HfSn2ZrSe8 (P3m1)

This crystal was derived from HfSn2PtSe8 (P3m1; itself made from PtSe2 by substitution) by replacing Pt by Zr.

How was it computed?
The geometry is from r2SCAN+rVV10 (VASP, 450 eV cutoff) under symmetry constraints. Single-point runs followed with the hybrid HSE06 (VASP). Values from rev-vdW-DF2 (Quantum ESPRESSO) follow a separate relaxation.

Computing times, on virtual CPUs of a shared Intel Xeon server
Method | k-points | One run
r2SCAN+rVV10 (VASP) | 9×9×1 | not given
rev-vdW-DF2 (Quantum ESPRESSO) | 9×9×1 | 6.2 min on 8 CPUs
mBEEF (VASP) | 9×9×1 | not given
r2SCAN0 (VASP) | 5×5×1 | not given
HSE06 (VASP) | 5×5×1 | not given
One run is the wall time to compute the 12-atom cell from scratch, at fixed geometry with those k-points, plus any analysis of its bands, orbitals and charges, which differs between methods.

Where are the atoms?
data_HfSn2ZrSe8
_symmetry_space_group_name_H-M 'P3m1'
_symmetry_Int_Tables_number 156
_cell_length_a 3.799
_cell_length_b 3.799
_cell_length_c 24.911
_cell_angle_alpha 90
_cell_angle_beta 90
_cell_angle_gamma 120
loop_
_atom_site_label
_atom_site_fract_x
_atom_site_fract_y
_atom_site_fract_z
Se1 0.6667 0.3333 0.1873
Se2 0.3333 0.6667 0.0638
Se3 0.6667 0.3333 0.4353
Se4 0.3333 0.6667 0.3105
Se5 0.6667 0.3333 0.6874
Se6 0.3333 0.6667 0.5627
Se7 0.6667 0.3333 0.9381
Se8 0.3333 0.6667 0.8148
Sn1 0 0 0.499
Sn2 0 0 0.7511
Hf1 0 0 0.2489
Zr1 0 0 0.001

What does the calculation predict?
Property | r2SCAN+rVV10 | HSE06 | rev-vdW-DF2
Band gap (eV) | 0.69 | 1.07 | 0.31
Formation energy (eV/atom) | −1.001 | n/a | −0.844
Volume per atom (Å³) | 25.95 | n/a | 25.84
Harmonic-mean electron mass (m_e) | 0.442 | n/a | 0.408

In r2SCAN+rVV10 the gap is indirect; the valence edge is mainly Se p; the conduction edge is mainly Se p, Sn s and Zr d. r2SCAN0 typically makes a semiconductor's gap 0.7 eV too wide. The hybrid r2SCAN0 in the program VASP disagrees on the band gap, giving 1.97 eV.